Relaxed structures: TlCdFBr2

Biaxial strain was applied to TlCdFBr2 in the (001) plane. Positive strain is tensile. Indices refer to the conventional cell of the ordered crystal (P21/m). The atoms and the rest of the lattice relaxed, so that the only stress is the imposed one.

TlCdFBr2 (P21/m), relaxed in vdW-DF-cx (SIESTA):
{"group": "P2_1/m", "cell": {"a": 7.949, "b": 4.073, "c": 8.705, "beta": 107.26}, "sites": [["Br", "2e", 0.2816, 0.75, 0.5115], ["Br", "2e", 0.4194, 0.75, 0.1294], ["Cd", "2e", 0.3504, 0.25, 0.3119], ["F", "2e", 0.078, 0.25, 0.1438], ["Tl", "2e", 0.1237, 0.25, 0.8483]]}

TlCdFBr2 (P21/m), -1% biaxial strain in the (001) plane, relaxed in r2SCAN+rVV10 (our DFT code):
{"group": "P2_1/m", "cell": {"a": 7.854, "b": 4.001, "c": 8.901, "beta": 108.5}, "sites": [["Br", "2e", 0.2766, 0.75, 0.5019], ["Br", "2e", 0.4212, 0.75, 0.1325], ["Cd", "2e", 0.3528, 0.25, 0.311], ["F", "2e", 0.0801, 0.25, 0.1393], ["Tl", "2e", 0.123, 0.25, 0.8524]]}

TlCdFBr2 (P21/m), -1% biaxial strain in the (001) plane, relaxed in rVV10 (our DFT code):
{"group": "P2_1/m", "cell": {"a": 7.841, "b": 4.095, "c": 8.738, "beta": 105.74}, "sites": [["Br", "2e", 0.2739, 0.75, 0.5158], ["Br", "2e", 0.4159, 0.75, 0.1289], ["Cd", "2e", 0.3467, 0.25, 0.314], ["F", "2e", 0.0746, 0.25, 0.1479], ["Tl", "2e", 0.1273, 0.25, 0.8447]]}

TlCdFBr2 (P21/m), -0.5% biaxial strain in the (001) plane, relaxed in r2SCAN+rVV10 (our DFT code):
{"group": "P2_1/m", "cell": {"a": 7.903, "b": 4.021, "c": 8.849, "beta": 108.59}, "sites": [["Br", "2e", 0.2786, 0.75, 0.5028], ["Br", "2e", 0.4193, 0.75, 0.1311], ["Cd", "2e", 0.3523, 0.25, 0.3103], ["F", "2e", 0.0797, 0.25, 0.1398], ["Tl", "2e", 0.1217, 0.25, 0.8513]]}

TlCdFBr2 (P21/m), -0.5% biaxial strain in the (001) plane, relaxed in rVV10 (our DFT code):
{"group": "P2_1/m", "cell": {"a": 7.891, "b": 4.116, "c": 8.687, "beta": 105.91}, "sites": [["Br", "2e", 0.276, 0.75, 0.5165], ["Br", "2e", 0.4145, 0.75, 0.1276], ["Cd", "2e", 0.3467, 0.25, 0.3132], ["F", "2e", 0.0745, 0.25, 0.1485], ["Tl", "2e", 0.1258, 0.25, 0.8436]]}

TlCdFBr2 (P21/m), +0.5% biaxial strain in the (001) plane, relaxed in r2SCAN+rVV10 (our DFT code):
{"group": "P2_1/m", "cell": {"a": 7.97, "b": 4.061, "c": 8.76, "beta": 108.74}, "sites": [["Br", "2e", 0.2817, 0.75, 0.5043], ["Br", "2e", 0.416, 0.75, 0.1284], ["Cd", "2e", 0.3525, 0.25, 0.3092], ["F", "2e", 0.0797, 0.25, 0.1408], ["Tl", "2e", 0.1187, 0.25, 0.8492]]}

TlCdFBr2 (P21/m), +0.5% biaxial strain in the (001) plane, relaxed in rVV10 (our DFT code):
{"group": "P2_1/m", "cell": {"a": 7.959, "b": 4.157, "c": 8.592, "beta": 106.11}, "sites": [["Br", "2e", 0.2792, 0.75, 0.518], ["Br", "2e", 0.4117, 0.75, 0.1248], ["Cd", "2e", 0.3469, 0.25, 0.3118], ["F", "2e", 0.0743, 0.25, 0.1496], ["Tl", "2e", 0.123, 0.25, 0.8413]]}

TlCdFBr2 (P21/m), +1% biaxial strain in the (001) plane, relaxed in r2SCAN+rVV10 (our DFT code) (doubtful):
{"group": "P2_1/m", "cell": {"a": 8.009, "b": 4.081, "c": 8.708, "beta": 108.81}, "sites": [["Br", "2e", 0.2836, 0.75, 0.5057], ["Br", "2e", 0.4137, 0.75, 0.1267], ["Cd", "2e", 0.3522, 0.25, 0.3086], ["F", "2e", 0.0795, 0.25, 0.1416], ["Tl", "2e", 0.1172, 0.25, 0.8478]]}

TlCdFBr2 (P21/m), +1% biaxial strain in the (001) plane, relaxed in rVV10 (our DFT code):
{"group": "P2_1/m", "cell": {"a": 7.998, "b": 4.178, "c": 8.538, "beta": 106.21}, "sites": [["Br", "2e", 0.2811, 0.75, 0.5191], ["Br", "2e", 0.4098, 0.75, 0.123], ["Cd", "2e", 0.347, 0.25, 0.3111], ["F", "2e", 0.0743, 0.25, 0.1503], ["Tl", "2e", 0.1213, 0.25, 0.84]]}

TlCdFBr2 (P21/m), +1% biaxial strain in the (001) plane, relaxed in vdW-DF-cx (SIESTA):
{"group": "P2_1/m", "cell": {"a": 8.018, "b": 4.113, "c": 8.622, "beta": 107.47}, "sites": [["Br", "2e", 0.2846, 0.75, 0.5126], ["Br", "2e", 0.4164, 0.75, 0.1271], ["Cd", "2e", 0.3506, 0.25, 0.3108], ["F", "2e", 0.0778, 0.25, 0.1449], ["Tl", "2e", 0.121, 0.25, 0.8466]]}

TlCdFBr2 (P21/m), +1% biaxial strain in the (001) plane, other dimensions held, relaxed in r2SCAN+rVV10 (our DFT code):
{"group": "P2_1/m", "cell": {"a": 8.023, "b": 4.081, "c": 8.827, "beta": 108.95}, "sites": [["Br", "2e", 0.2838, 0.75, 0.5019], ["Br", "2e", 0.4165, 0.75, 0.129], ["Cd", "2e", 0.3539, 0.25, 0.3083], ["F", "2e", 0.0814, 0.25, 0.1412], ["Tl", "2e", 0.1171, 0.25, 0.8516]]}

TlCdFBr2 (P21/m), +1% biaxial strain in the (001) plane, other dimensions held, relaxed in rVV10 (our DFT code):
{"group": "P2_1/m", "cell": {"a": 8.01, "b": 4.178, "c": 8.642, "beta": 106.18}, "sites": [["Br", "2e", 0.2816, 0.75, 0.5166], ["Br", "2e", 0.4118, 0.75, 0.125], ["Cd", "2e", 0.3479, 0.25, 0.311], ["F", "2e", 0.0758, 0.25, 0.1502], ["Tl", "2e", 0.1217, 0.25, 0.8435]]}
